Relaxed structures: IrSbSe

In IrSbSe, a fraction x of the Sb atoms was replaced by As. Every composition used one cell of 12 atoms with 4 of these sites, and the atoms and the lattice relaxed.

IrSbSe (P213), relaxed in N12 (VASP):
{"group": "P2_13", "cell": {"a": 6.16}, "sites": [["Ir", "4a", 0.2443, 0.7443, 0.7557], ["Sb", "4a", 0.1249, 0.8751, 0.3751], ["Se", "4a", 0.1296, 0.3704, 0.6296]]}

Ir4Sb3AsSe4 (R3), relaxed in PBEsol (our DFT code):
{"group": "R3", "cell": {"a": 8.616, "c": 10.736}, "sites": [["As", "3a", 0, 0, 0.6272], ["Ir", "3a", 0, 0, 0.2558], ["Ir", "9b", 0.0056, 0.4959, 0.2494], ["Sb", "9b", 0.0828, 0.6671, 0.7909], ["Se", "3a", 0, 0, 0.865], ["Se", "9b", 0.0871, 0.417, 0.0437]]}

Ir4Sb3AsSe4 (R3), relaxed in N12 (VASP):
{"group": "R3", "cell": {"a": 8.583, "c": 10.698}, "sites": [["As", "3a", 0, 0, 0.6284], ["Ir", "3a", 0, 0, 0.2549], ["Ir", "9b", 0.0064, 0.4971, 0.2498], ["Sb", "9b", 0.0001, 0.7493, 0.124], ["Se", "3a", 0, 0, 0.8642], ["Se", "9b", 0.0874, 0.4168, 0.0437]]}

Ir2SbAsSe2 (P21), relaxed in PBEsol (our DFT code):
{"group": "P2_1", "cell": {"a": 6.066, "b": 6.065, "c": 6.073, "beta": 91.43}, "sites": [["As", "2a", 0.1206, 0.1274, 0.1276], ["Ir", "2a", 0.0071, 0.7508, 0.2429], ["Ir", "2a", 0.4945, 0.2528, 0.2405], ["Sb", "2a", 0.3741, 0.373, 0.6251], ["Se", "2a", 0.1175, 0.8676, 0.6375], ["Se", "2a", 0.3777, 0.6283, 0.1238]]}

Ir2SbAsSe2 (P21), relaxed in N12 (VASP):
{"group": "P2_1", "cell": {"a": 6.045, "b": 6.042, "c": 6.052, "beta": 91.46}, "sites": [["As", "2a", 0.1193, 0.1284, 0.1287], ["Ir", "2a", 0.0064, 0.7517, 0.2419], ["Ir", "2a", 0.4932, 0.2519, 0.2412], ["Sb", "2a", 0.3743, 0.3726, 0.6252], ["Se", "2a", 0.1168, 0.8668, 0.6382], ["Se", "2a", 0.3781, 0.6286, 0.1242]]}

Ir4SbAs3Se4 (R3), relaxed in PBEsol (our DFT code):
{"group": "R3", "cell": {"a": 8.548, "c": 10.261}, "sites": [["As", "9b", 0.0056, 0.7535, 0.1245], ["Ir", "3a", 0, 0, 0.247], ["Ir", "9b", 0.1652, 0.8256, 0.5832], ["Sb", "3a", 0, 0, 0.6256], ["Se", "3a", 0, 0, 0.8748], ["Se", "9b", 0.0868, 0.4086, 0.0432]]}

Ir4SbAs3Se4 (R3), relaxed in N12 (VASP):
{"group": "R3", "cell": {"a": 8.52, "c": 10.222}, "sites": [["As", "9b", 0.007, 0.7543, 0.1243], ["Ir", "3a", 0, 0, 0.2462], ["Ir", "9b", 0.164, 0.8248, 0.5835], ["Sb", "3a", 0, 0, 0.6256], ["Se", "3a", 0, 0, 0.8743], ["Se", "9b", 0.0872, 0.4081, 0.0435]]}

IrAsSe (P213), relaxed in N12 (VASP):
{"group": "P2_13", "cell": {"a": 5.918}, "sites": [["As", "4a", 0.1303, 0.8697, 0.3697], ["Ir", "4a", 0.2454, 0.2454, 0.2454], ["Se", "4a", 0.1329, 0.3671, 0.6329]]}
